Relaxed structures: BaSrCdPBi

Films of BaSrCdPBi with (100) faces were cut to different thicknesses. Each has the bulk's composition, and bare surfaces. Indices refer to the conventional cell of the ordered crystal (Cmc21). The in-plane lattice was held at the bulk's, and all atoms relaxed.

BaSrCdPBi (Cmc21), relaxed in PBEsol:
{"group": "Cmc2_1", "cell": {"a": 4.6, "b": 17.006, "c": 8.042}, "sites": [["Ba", "4a", 0, 0.2286, 0.0029], ["Bi", "4a", 0, 0.4211, 0.3931], ["Cd", "4a", 0, 0.408, 0.774], ["P", "4a", 0, 0.1602, 0.3624], ["Sr", "4a", 0, 0.0307, 0.6053]]}

BaSrCdPBi (Cmc21), relaxed in r2SCAN:
{"group": "Cmc2_1", "cell": {"a": 4.658, "b": 17.334, "c": 8.156}, "sites": [["Ba", "4a", 0, 0.2266, 0.9999], ["Bi", "4a", 0, 0.4235, 0.3955], ["Cd", "4a", 0, 0.4078, 0.7743], ["P", "4a", 0, 0.16, 0.3619], ["Sr", "4a", 0, 0.0317, 0.606]]}

The (100) surface of BaSrCdPBi (Cmc21), 4.6 Å film, relaxed in HSE06:
20
Lattice="8.1608 0 0 0 17.3548 0 0 0 15.3" pbc="T T F"
Sr 0.784 8.414 6.425
Sr 4.864 8.941 6.425
Cd 2.004 1.152 6.465
Bi 7.151 1.619 6.543
Bi 3.071 15.736 6.543
Cd 6.085 16.203 6.465
P 6.901 6.374 6.667
P 2.821 10.981 6.667
Ba 4.684 4.269 6.946
Ba 0.604 13.085 6.946
Ba 0.604 4.408 8.354
Ba 4.684 12.947 8.354
P 2.821 2.303 8.633
P 6.901 15.051 8.633
Bi 3.071 7.059 8.757
Cd 6.085 7.525 8.835
Cd 2.004 9.829 8.835
Bi 7.151 10.296 8.757
Sr 4.864 0.263 8.875
Sr 0.784 17.091 8.875

The (100) surface of BaSrCdPBi (Cmc21), 4.6 Å film, relaxed in PBEsol:
20
Lattice="8.0423 0 0 0 17.0062 0 0 0 15.3" pbc="T T F"
Sr 0.808 8.237 6.379
Sr 4.829 8.769 6.379
Cd 1.978 1.16 6.525
Cd 5.999 15.846 6.525
Bi 7.044 1.591 6.579
P 6.814 6.217 6.617
P 2.793 10.789 6.617
Bi 3.023 15.415 6.579
Ba 4.569 4.187 6.902
Ba 0.548 12.819 6.902
Ba 0.548 4.316 8.398
Ba 4.569 12.69 8.398
P 2.793 2.286 8.683
Bi 3.023 6.912 8.721
Bi 7.044 10.094 8.721
P 6.814 14.72 8.683
Cd 5.999 7.343 8.775
Cd 1.978 9.663 8.775
Sr 4.829 0.266 8.921
Sr 0.808 16.74 8.921

The (100) surface of BaSrCdPBi (Cmc21), 4.6 Å film, relaxed in r2SCAN:
20
Lattice="8.1562 0 0 0 17.3329 0 0 0 15.3" pbc="T T F"
Sr 0.796 8.39 6.384
Sr 4.874 8.943 6.384
Cd 2.002 1.163 6.526
Cd 6.08 16.17 6.526
Bi 7.15 1.61 6.582
P 6.902 6.349 6.616
P 2.824 10.984 6.616
Bi 3.072 15.722 6.582
Ba 4.663 4.251 6.902
Ba 0.585 13.082 6.902
Ba 0.585 4.415 8.398
Ba 4.663 12.918 8.398
P 2.824 2.317 8.684
Bi 3.072 7.056 8.718
Bi 7.15 10.277 8.718
P 6.902 15.015 8.684
Cd 6.08 7.504 8.774
Cd 2.002 9.829 8.774
Sr 4.874 0.277 8.916
Sr 0.796 17.056 8.916

The (100) surface of BaSrCdPBi (Cmc21), 6.9 Å film, relaxed in HSE06:
30
Lattice="8.1608 0 0 0 17.3548 0 0 0 17.6" pbc="T T F"
Bi 7.283 1.404 6.226
Bi 3.203 15.951 6.226
P 6.762 6.456 6.377
P 2.682 10.898 6.377
Ba 4.604 4.363 6.505
Ba 0.524 12.992 6.505
Sr 0.821 8.381 6.636
Sr 4.902 8.973 6.636
Cd 2.027 1.279 6.68
Cd 6.107 16.075 6.68
Sr 4.901 0.675 8.8
P 2.966 2.773 8.8
Ba 0.217 4.084 8.8
Bi 3.041 6.962 8.8
Cd 6.372 6.97 8.8
Cd 2.292 10.385 8.8
Bi 7.122 10.393 8.8
Ba 4.297 13.271 8.8
P 7.046 14.582 8.8
Sr 0.821 16.68 8.8
Cd 2.027 1.279 10.92
Cd 6.107 16.075 10.92
Sr 0.821 8.381 10.964
Sr 4.902 8.973 10.964
Ba 4.604 4.363 11.095
Ba 0.524 12.992 11.095
P 6.762 6.456 11.223
P 2.682 10.898 11.223
Bi 7.283 1.404 11.374
Bi 3.203 15.951 11.374

The (100) surface of BaSrCdPBi (Cmc21), 6.9 Å film, relaxed in PBEsol:
30
Lattice="8.0423 0 0 0 17.0062 0 0 0 17.6" pbc="T T F"
Bi 7.162 1.369 6.244
Bi 3.14 15.637 6.244
P 6.682 6.291 6.401
P 2.661 10.715 6.401
Ba 4.534 4.224 6.5
Ba 0.513 12.782 6.5
Sr 0.834 8.205 6.641
Sr 4.856 8.801 6.641
Cd 2.002 1.306 6.713
Cd 6.023 15.7 6.713
Sr 4.807 0.627 8.8
P 2.908 2.751 8.8
Ba 0.164 4.014 8.8
Bi 3.031 6.82 8.8
Cd 6.278 6.854 8.8
Cd 2.257 10.152 8.8
Bi 7.052 10.186 8.8
Ba 4.185 12.993 8.8
P 6.929 14.255 8.8
Sr 0.786 16.379 8.8
Cd 2.002 1.306 10.887
Cd 6.023 15.7 10.887
Sr 0.834 8.205 10.959
Sr 4.856 8.801 10.959
Ba 4.534 4.224 11.1
Ba 0.513 12.782 11.1
P 6.682 6.291 11.199
P 2.661 10.715 11.199
Bi 7.162 1.369 11.356
Bi 3.14 15.637 11.356

The (100) surface of BaSrCdPBi (Cmc21), 6.9 Å film, relaxed in r2SCAN:
30
Lattice="8.1562 0 0 0 17.3329 0 0 0 17.6" pbc="T T F"
Bi 7.289 1.41 6.226
Bi 3.211 15.923 6.226
P 6.755 6.43 6.385
P 2.677 10.903 6.385
Ba 4.607 4.303 6.475
Ba 0.529 13.03 6.475
Cd 2.042 1.278 6.661
Sr 0.809 8.377 6.656
Sr 4.887 8.955 6.656
Cd 6.12 16.055 6.661
Sr 4.9 0.621 8.8
P 2.971 2.732 8.8
Ba 0.233 4.098 8.8
Bi 3.027 6.931 8.8
Cd 6.327 6.918 8.8
Cd 2.249 10.415 8.8
Bi 7.105 10.401 8.8
Ba 4.311 13.235 8.8
P 7.049 14.601 8.8
Sr 0.822 16.712 8.8
Cd 2.042 1.278 10.939
Sr 0.809 8.377 10.944
Sr 4.887 8.955 10.944
Cd 6.12 16.055 10.939
Ba 4.607 4.303 11.126
Ba 0.529 13.03 11.126
P 6.755 6.43 11.215
P 2.677 10.903 11.215
Bi 7.289 1.41 11.374
Bi 3.211 15.923 11.374

The (100) surface of BaSrCdPBi (Cmc21), 9.2 Å film, relaxed in HSE06:
40
Lattice="8.1608 0 0 0 17.3548 0 0 0 19.9001" pbc="T T F"
Bi 7.211 1.402 6.298
Bi 3.13 15.953 6.298
Ba 4.622 4.375 6.545
P 6.89 6.373 6.538
P 2.81 10.982 6.538
Ba 0.542 12.979 6.545
Sr 0.909 8.392 6.602
Sr 4.989 8.963 6.602
Cd 1.974 1.272 6.692
Cd 6.054 16.083 6.692
Ba 0.135 4.108 8.608
Ba 4.216 13.247 8.608
P 2.944 2.793 8.712
Bi 3.149 7.118 8.74
Bi 7.23 10.236 8.74
P 7.024 14.562 8.712
Sr 4.861 0.634 8.879
Cd 6.273 7.03 8.932
Cd 2.193 10.325 8.932
Sr 0.781 16.721 8.879
Cd 2.193 1.648 10.968
Sr 0.781 8.043 11.021
Sr 4.861 9.311 11.021
Cd 6.273 15.707 10.968
Bi 7.23 1.559 11.16
P 7.024 5.885 11.188
P 2.944 11.47 11.188
Bi 3.149 15.796 11.16
Ba 4.216 4.569 11.292
Ba 0.135 12.785 11.292
Cd 6.054 7.406 13.208
Cd 1.974 9.949 13.208
Sr 4.989 0.285 13.298
Sr 0.909 17.069 13.298
P 2.81 2.305 13.362
Ba 0.542 4.302 13.355
Ba 4.622 13.053 13.355
P 6.89 15.05 13.362
Bi 3.13 7.276 13.602
Bi 7.211 10.079 13.602

The (100) surface of BaSrCdPBi (Cmc21), 9.2 Å film, relaxed in PBEsol:
40
Lattice="8.0423 0 0 0 17.0062 0 0 0 19.9001" pbc="T T F"
Bi 7.111 1.37 6.343
Bi 3.09 15.636 6.343
P 6.787 6.224 6.535
P 2.766 10.782 6.535
Ba 4.535 4.253 6.56
Sr 0.901 8.23 6.593
Sr 4.922 8.777 6.593
Ba 0.513 12.753 6.56
Cd 1.972 1.289 6.761
Cd 5.993 15.717 6.761
Ba 0.12 4.034 8.628
Ba 4.141 12.973 8.628
Bi 3.09 6.958 8.738
Bi 7.112 10.048 8.738
P 2.911 2.763 8.769
P 6.932 14.243 8.769
Sr 4.786 0.595 8.906
Cd 6.192 6.912 8.912
Cd 2.171 10.094 8.912
Sr 0.764 16.411 8.906
Cd 2.171 1.591 10.988
Sr 0.764 7.908 10.994
Sr 4.786 9.098 10.994
Cd 6.192 15.415 10.988
P 6.932 5.74 11.131
P 2.911 11.266 11.131
Bi 7.112 1.545 11.162
Bi 3.09 15.461 11.162
Ba 4.141 4.47 11.272
Ba 0.12 12.537 11.272
Cd 5.993 7.214 13.139
Cd 1.972 9.792 13.139
Sr 4.922 0.274 13.307
Ba 0.513 4.25 13.34
Ba 4.535 12.756 13.34
Sr 0.901 16.733 13.307
P 2.766 2.279 13.365
P 6.787 14.727 13.365
Bi 3.09 7.133 13.557
Bi 7.111 9.873 13.557

The (100) surface of BaSrCdPBi (Cmc21), 9.2 Å film, relaxed in r2SCAN:
40
Lattice="8.1562 0 0 0 17.3329 0 0 0 19.9001" pbc="T T F"
Bi 7.213 1.403 6.308
Bi 3.135 15.93 6.308
Ba 4.62 4.321 6.512
P 6.878 6.354 6.513
P 2.8 10.979 6.513
Ba 0.542 13.012 6.512
Sr 0.9 8.385 6.585
Sr 4.978 8.948 6.585
Cd 1.982 1.269 6.697
Cd 6.06 16.064 6.697
Ba 0.148 4.115 8.612
Ba 4.226 13.218 8.612
P 2.949 2.762 8.734
Bi 3.132 7.089 8.717
Bi 7.211 10.243 8.717
P 7.027 14.571 8.734
Sr 4.86 0.592 8.902
Cd 6.265 7.017 8.902
Cd 2.187 10.316 8.902
Sr 0.782 16.741 8.902
Cd 2.187 1.649 10.998
Sr 0.782 8.075 10.998
Sr 4.86 9.258 10.998
Cd 6.265 15.684 10.998
Bi 7.211 1.577 11.183
P 7.027 5.904 11.166
P 2.949 11.429 11.166
Bi 3.132 15.756 11.183
Ba 4.226 4.551 11.288
Ba 0.148 12.782 11.288
Cd 6.06 7.398 13.203
Cd 1.982 9.935 13.203
Sr 4.978 0.281 13.315
Sr 0.9 17.052 13.315
P 2.8 2.313 13.387
Ba 0.542 4.346 13.388
Ba 4.62 12.987 13.388
P 6.878 15.02 13.387
Bi 3.135 7.264 13.592
Bi 7.213 10.069 13.592
